Relaxed structures: Ca8As5S

One point defect at a time was put into Ca8As5S: Ca vacancy (site 1 of 2); As vacancy (site 1 of 2); As vacancy (site 2 of 2). The perfect cell has 28 atoms. Its lattice was held, and the atoms relaxed.

A neutral Ca vacancy (site 1 of 2) in Ca8As5S (I-4), 28-atom cell, relaxed in r2SCAN:
27
Lattice="0 -8.8505 0 -8.8505 0 0 0 0 -8.9119" pbc="T T T"
Ca -0.429 -6.324 -8.713
Ca -8.467 -2.979 -8.238
As -6.57 -5.406 -7.906
As -2.42 -3.287 -7.756
Ca -5.219 -2.763 -7.213
Ca -3.77 -6.189 -6.938
S -4.466 -0.123 -6.753
Ca -7.199 -8.191 -6.391
Ca -1.749 -0.73 -6.066
As -0.957 -6.772 -5.746
As -7.793 -2.121 -5.501
Ca -7.409 -5.027 -5.073
Ca -1.739 -3.993 -4.983
As -4.504 -4.809 -4.098
Ca -5.31 -1.166 -4.003
As -5.824 -6.975 -3.68
Ca -2.781 -7.356 -3.481
As -2.618 -1.568 -3.325
Ca -8.691 -1.668 -2.813
S -0.12 -4.427 -2.273
Ca -6.329 -4.551 -1.778
Ca -2.744 -4.137 -1.607
As -6.24 -1.656 -1.053
Ca -5.751 -7.68 -0.733
As -3.023 -6.862 -0.734
Ca -2.889 -0.807 -0.459
As -8.31 -0.271 -0.295

A neutral Ca vacancy (site 1 of 2) in Ca8As5S (I-4), 28-atom cell, relaxed in PBEsol (doubtful: this method may have relaxed the cell to another structure than the given one):
27
Lattice="0 -8.7579 0 -8.7579 0 0 0 0 -8.8198" pbc="T T T"
Ca -0.747 -6.016 -8.553
Ca -8.229 -2.793 -8.259
As -6.618 -5.516 -7.765
As -2.242 -3.308 -7.702
Ca -5.042 -2.901 -7.246
S -4.448 -0.259 -6.815
Ca -3.915 -6.327 -6.606
Ca -7.18 -8.124 -6.299
Ca -1.638 -0.643 -6.145
As -0.952 -6.597 -5.645
As -7.649 -2.11 -5.455
Ca -7.308 -4.954 -4.937
Ca -1.644 -3.83 -4.926
As -4.405 -4.749 -4.128
Ca -5.05 -1.277 -4.059
As -5.583 -6.987 -3.772
As -2.354 -1.351 -3.369
Ca -2.467 -7.106 -3.237
Ca -8.387 -1.649 -2.67
S -0.143 -4.427 -2.255
Ca -6.152 -4.805 -1.721
Ca -2.853 -3.766 -1.67
As -5.653 -2.042 -1.237
Ca -6.062 -8.002 -0.685
As -3.524 -6.468 -0.662
Ca -2.942 -0.647 -0.472
As -0.084 -0.055 -0.106

A neutral As vacancy (site 1 of 2) in Ca8As5S (I-4), 28-atom cell, relaxed in r2SCAN:
{"group": "P-4", "cell": {"a": 8.851, "c": 8.912}, "sites": [["As", "1d", 0.5, 0.5, 0.5], ["As", "4h", 0.1271, 0.2456, 0.3656], ["As", "4h", 0.2444, 0.6407, 0.1172], ["Ca", "4h", 0.0721, 0.189, 0.6789], ["Ca", "4h", 0.0767, 0.3265, 0.0568], ["Ca", "4h", 0.1832, 0.5661, 0.4342], ["Ca", "4h", 0.3141, 0.5661, 0.8018], ["S", "2g", 0, 0.5, 0.7394]]}

A neutral As vacancy (site 1 of 2) in Ca8As5S (I-4), 28-atom cell, relaxed in PBEsol:
{"group": "P-4", "cell": {"a": 8.758, "c": 8.82}, "sites": [["As", "1d", 0.5, 0.5, 0.5], ["As", "4h", 0.1264, 0.2456, 0.3655], ["As", "4h", 0.2449, 0.6389, 0.118], ["Ca", "4h", 0.0724, 0.1891, 0.6796], ["Ca", "4h", 0.0763, 0.3263, 0.0553], ["Ca", "4h", 0.1824, 0.5664, 0.4355], ["Ca", "4h", 0.3148, 0.5668, 0.8018], ["S", "2g", 0, 0.5, 0.7404]]}

A neutral As vacancy (site 2 of 2) in Ca8As5S (I-4), 28-atom cell, relaxed in r2SCAN:
27
Lattice="0 -8.8505 0 -8.8505 0 0 0 0 -8.9119" pbc="T T T"
As -0.05 -8.798 -8.804
Ca -0.69 -5.986 -8.448
Ca -8.184 -2.78 -8.306
As -6.748 -5.575 -7.787
As -2.16 -3.384 -7.784
Ca -3.96 -6.013 -7.226
Ca -4.961 -2.773 -7.169
S -4.305 -8.811 -6.633
Ca -7.066 -8.319 -6.261
Ca -1.555 -0.669 -6.239
As -7.634 -2.217 -5.52
Ca -7.062 -5.007 -4.96
Ca -1.517 -3.718 -4.946
As -4.269 -4.495 -4.484
Ca -3.968 -7.306 -3.85
Ca -5.012 -1.702 -3.9
As -6.791 -7.684 -3.428
As -2.186 -1.024 -3.412
Ca -8.244 -1.601 -2.725
Ca -0.693 -7.27 -2.633
S -0.061 -4.473 -2.389
Ca -6.092 -5.007 -1.692
Ca -2.83 -3.852 -1.742
As -3.373 -6.642 -1.087
As -5.565 -2.202 -1.08
Ca -6.116 -8.208 -0.631
Ca -2.836 -0.616 -0.544

A neutral As vacancy (site 2 of 2) in Ca8As5S (I-4), 28-atom cell, relaxed in PBEsol:
27
Lattice="0 -8.7579 0 -8.7579 0 0 0 0 -8.8198" pbc="T T T"
As -0.044 -8.709 -8.725
Ca -0.687 -5.923 -8.365
Ca -8.098 -2.76 -8.23
As -6.676 -5.513 -7.706
As -2.144 -3.344 -7.705
Ca -3.915 -5.95 -7.145
Ca -4.915 -2.74 -7.088
S -4.261 -8.719 -6.564
Ca -6.993 -8.229 -6.203
Ca -1.537 -0.654 -6.17
As -7.566 -2.192 -5.463
Ca -7 -4.959 -4.9
Ca -1.496 -3.687 -4.898
As -4.23 -4.444 -4.437
Ca -4.969 -1.673 -3.864
Ca -3.919 -7.235 -3.822
As -6.715 -7.614 -3.392
As -2.167 -1.024 -3.371
Ca -8.16 -1.589 -2.683
Ca -0.684 -7.188 -2.615
S -0.052 -4.426 -2.356
Ca -6.026 -4.955 -1.68
Ca -2.795 -3.801 -1.732
As -3.336 -6.57 -1.078
As -5.501 -2.18 -1.066
Ca -6.039 -8.12 -0.617
Ca -2.809 -0.614 -0.527
